Relaxed structures: ZrNb3C4

One point defect at a time was put into ZrNb3C4: C interstitial; B interstitial. The perfect cell has 32 atoms. Its lattice was held, and the atoms relaxed.

ZrNb3C4 (R-3m), relaxed in PBE (GPAW):
{"group": "R-3m", "cell": {"a": 3.202, "c": 31.397}, "sites": [["C", "6c", 0, 0, 0.1259], ["C", "6c", 0, 0, 0.3778], ["Nb", "3b", 0, 0, 0.5], ["Nb", "6c", 0, 0, 0.2482], ["Zr", "3a", 0, 0, 0]]}

A neutral C interstitial in ZrNb3C4 (R-3m), 32-atom cell, relaxed in PBE (GPAW):
33
Lattice="-3.2021 5.5462 0 -3.2021 -5.5462 0 0 3.6974 10.4658" pbc="T T T"
C -3.547 -2.058 1.056
C -3.237 1.819 1.345
C -3.334 -3.515 1.374
C -4.703 -1.145 1.374
C -1.469 -0.858 1.427
Nb -4.755 0.942 2.703
Nb -1.601 0.899 2.656
Nb -3.215 3.695 2.656
Nb -3.112 -1.807 3.002
C -3.175 5.552 3.938
C -3.197 0.049 4.002
C -4.75 2.738 4.002
C -1.585 2.772 3.975
Nb -3.186 1.848 5.206
Nb -4.753 4.641 5.236
Nb -1.627 4.639 5.253
Nb -3.191 7.348 5.253
C -3.204 -1.86 6.498
C -4.807 0.912 6.505
C -1.603 0.912 6.499
C -3.205 3.687 6.499
Nb -3.196 -0.003 7.753
Nb -4.794 2.765 7.753
Nb -1.618 2.753 7.789
Nb -3.232 5.519 7.766
C -3.232 1.822 8.921
C -1.623 4.55 9.016
C -3.267 7.397 9.016
C -4.806 4.61 9.054
Zr -1.778 6.359 10.24
Zr -1.656 0.936 10.435
Zr -3.21 3.629 10.435
Zr -0.005 3.685 10.413

A neutral B interstitial in ZrNb3C4 (R-3m), 32-atom cell, relaxed in PBE (GPAW):
{"group": "R3m", "cell": {"a": 6.404, "c": 31.397}, "sites": [["B", "3a", 0, 0, 0.7018], ["C", "3a", 0, 0, 0.1252], ["C", "3a", 0, 0, 0.3759], ["C", "3a", 0, 0, 0.6184], ["C", "3a", 0, 0, 0.8737], ["C", "9b", 0.0039, 0.502, 0.6207], ["C", "9b", 0.0104, 0.5052, 0.1274], ["C", "9b", 0.0354, 0.5177, 0.3775], ["C", "9b", 0.1667, 0.3334, 0.2072], ["Nb", "3a", 0, 0, 0.2479], ["Nb", "3a", 0, 0, 0.4986], ["Nb", "3a", 0, 0, 0.7661], ["Nb", "9b", 0.0004, 0.5002, 0.2473], ["Nb", "9b", 0.1678, 0.3356, 0.0843], ["Nb", "9b", 0.1723, 0.3446, 0.8341], ["Zr", "3a", 0, 0, 0.9984], ["Zr", "9b", 0.0103, 0.5052, 0.9958]]}
